Relaxed structures: Sr2HfPbO6

In Sr2HfPbO6, every Pb atom was replaced by Zr or Sn. Each began in the structure of Sr2HfPbO6, and the atoms and the lattice relaxed within its symmetry.

Sr2HfSnO6 (P4/m), unstable to distortion according to a learned potential, relaxed in PBE (VASP):
{"group": "P4/m", "cell": {"a": 5.762, "c": 4.174}, "sites": [["Hf", "1b", 0, 0, 0.5], ["O", "1a", 0, 0, 0], ["O", "1c", 0.5, 0.5, 0], ["O", "4k", 0.2015, 0.2981, 0.5], ["Sn", "1d", 0.5, 0.5, 0.5], ["Sr", "2e", 0, 0.5, 0]]}

Sr2HfSnO6 (P4/m), held on the lattice of Sr2HfPbO6, relaxed in PBE (VASP):
{"group": "P4/m", "cell": {"a": 5.851, "c": 4.26}, "sites": [["Hf", "1b", 0, 0, 0.5], ["O", "1a", 0, 0, 0], ["O", "1c", 0.5, 0.5, 0], ["O", "4k", 0.2046, 0.2942, 0.5], ["Sn", "1d", 0.5, 0.5, 0.5], ["Sr", "2e", 0, 0.5, 0]]}
